Relaxed structures: Li4Se3S

Shear strain was applied to Li4Se3S between [0001] and [11-20]. The strain is the decrease of the right angle between them, in hundredths of a radian. Only the atoms relaxed in the strained cells.

Li4Se3S (P3m1), relaxed in BLYP (SIESTA):
{"group": "P3m1", "cell": {"a": 4.263, "c": 10.322}, "sites": [["Li", "1a", 0, 0, 0.5049], ["Li", "1a", 0, 0, 0.9975], ["Li", "1b", "1/3", "2/3", 0.2529], ["Li", "1c", "2/3", "1/3", 0.7343], ["S", "1b", "1/3", "2/3", 0.6364], ["Se", "1b", "1/3", "2/3", 0.8691], ["Se", "1c", "2/3", "1/3", 0.1294], ["Se", "1c", "2/3", "1/3", 0.3755]]}

Li4Se3S (P3m1), +1.8% shear strain between [0001] and [11-20], relaxed in HSE06 (our DFT code):
8
Lattice="0.0188 2.0671 -3.5804 0.0188 2.0671 3.5804 10.0402 0.0895 0" pbc="T T T"
Se 1.339 2.118 -1.195
Se 3.751 2.051 -1.197
Li 7.419 2.137 -1.189
Li 10.02 0.14 0
Li 5.105 4.123 -0.002
Li 2.56 2.083 1.191
S 6.43 2.102 1.196
Se 8.708 2.187 1.195

Li4Se3S (P3m1), +1.8% shear strain between [0001] and [11-20], relaxed in PBEsol (our DFT code):
8
Lattice="0.0185 2.0521 -3.5544 0.0185 2.0521 3.5544 9.8764 0.0889 0" pbc="T T T"
Se 1.276 2.077 -1.188
Se 3.718 2.067 -1.189
Li 7.295 2.121 -1.181
Li 9.861 0.095 0
Li 5.036 4.136 -0.001
Li 2.526 2.073 1.181
S 6.285 2.12 1.19
Se 8.595 2.128 1.188

Li4Se3S (P3m1), +1.8% shear strain between [0001] and [11-20], relaxed in r2SCAN (our DFT code):
8
Lattice="0.0188 2.0709 -3.5868 0.0188 2.0709 3.5868 10.0785 0.0897 0" pbc="T T T"
Se 1.338 2.109 -1.197
Se 3.767 2.07 -1.2
Li 7.454 2.141 -1.192
Li 10.062 0.121 0.001
Li 5.129 4.15 -0.003
Li 2.572 2.089 1.193
S 6.443 2.118 1.198
Se 8.739 2.174 1.198

Li4Se3S (P3m1), +3.6% shear strain between [0001] and [11-20], relaxed in HSE06 (our DFT code) (doubtful: two programs disagree under PBEsol):
8
Lattice="0.0375 2.0671 -3.5804 0.0375 2.0671 3.5804 10.0402 0.1791 0" pbc="T T T"
Se 3.771 1.988 -1.209
Se 1.365 2.204 -1.224
Li 7.426 2.199 -1.15
Li 10.025 0.332 -0.023
Li 5.13 4.057 0.009
Li 2.576 2.096 1.165
S 6.461 2.119 1.238
Se 8.728 2.346 1.194

Li4Se3S (P3m1), +3.6% shear strain between [0001] and [11-20], relaxed in PBEsol (our DFT code) (doubtful: two programs disagree under PBEsol):
8
Lattice="0.0369 2.0521 -3.5544 0.0369 2.0521 3.5544 9.8764 0.1778 0" pbc="T T T"
Se 1.295 2.107 -1.2
Se 3.737 2.076 -1.202
Li 7.312 2.191 -1.169
Li 9.862 0.192 -0.001
Li 5.07 4.164 -0.004
Li 2.544 2.093 1.171
S 6.305 2.192 1.206
Se 8.614 2.202 1.199

Li4Se3S (P3m1), +3.6% shear strain between [0001] and [11-20], relaxed in r2SCAN (our DFT code) (doubtful: two programs disagree under PBEsol):
8
Lattice="0.0377 2.0709 -3.5868 0.0377 2.0709 3.5868 10.0785 0.1794 0" pbc="T T T"
Se 3.786 1.997 -1.214
Se 1.364 2.211 -1.229
Li 7.46 2.2 -1.149
Li 10.069 0.33 -0.021
Li 5.153 4.072 0.007
Li 2.589 2.102 1.163
S 6.475 2.115 1.242
Se 8.759 2.346 1.2

Li4Se3S (P3m1), +5.4% shear strain between [0001] and [11-20], relaxed in HSE06 (our DFT code):
8
Lattice="0.0563 2.0671 -3.5804 0.0563 2.0671 3.5804 10.0402 0.2686 0" pbc="T T T"
Se 3.796 1.978 -1.216
Se 1.394 2.244 -1.245
Li 7.426 2.259 -1.125
Li 10.029 0.454 -0.041
Li 5.148 4.053 0.015
Li 2.588 2.117 1.148
Se 8.755 2.452 1.189
S 6.495 2.189 1.276

Li4Se3S (P3m1), +5.4% shear strain between [0001] and [11-20], relaxed in PBEsol (our DFT code):
8
Lattice="0.0554 2.0521 -3.5544 0.0554 2.0521 3.5544 9.8764 0.2667 0" pbc="T T T"
Se 3.776 1.928 -1.294
Se 1.335 2.155 -1.207
Li 7.323 2.328 -1.108
Li 5.061 4.055 -0.056
Li 9.867 0.382 0.015
Li 2.547 2.038 1.119
Se 8.642 2.417 1.238
S 6.336 2.314 1.293

Li4Se3S (P3m1), +5.4% shear strain between [0001] and [11-20], relaxed in r2SCAN (our DFT code):
8
Lattice="0.0565 2.0709 -3.5868 0.0565 2.0709 3.5868 10.0785 0.2691 0" pbc="T T T"
Se 1.392 2.261 -1.254
Se 3.811 1.982 -1.219
Li 7.457 2.253 -1.119
Li 10.075 0.461 -0.045
Li 5.171 4.062 0.018
Li 2.602 2.127 1.145
Se 8.786 2.453 1.191
S 6.51 2.18 1.285

Li4Se3S (P3m1), +5.4% shear strain between [0001] and [11-20], relaxed in LDA (GPAW):
8
Lattice="0.0548 2.0261 -3.5093 0.0548 2.0261 3.5093 9.7657 0.2633 0" pbc="T T T"
Se 1.308 2.257 -1.266
Se 3.728 1.914 -1.207
Li 7.199 2.181 -1.061
Li 0.011 0.207 -0.06
Li 5.021 3.968 0.026
Li 2.531 2.089 1.087
Se 8.55 2.395 1.179
S 6.27 2.119 1.301

Li4Se3S (P3m1), +5.4% shear strain between [0001] and [11-20], relaxed in BLYP (SIESTA):
8
Lattice="0.0579 2.1317 -3.6921 0.0579 2.1317 3.6921 10.3232 0.277 0" pbc="T T T"
Se 3.951 1.984 -1.257
Se 1.43 2.414 -1.345
Li 7.572 2.261 -1.108
Li 10.326 0.553 -0.07
Li 5.259 4.097 0.031
Li 2.641 2.234 1.136
Se 9.051 2.561 1.247
S 6.687 2.195 1.366
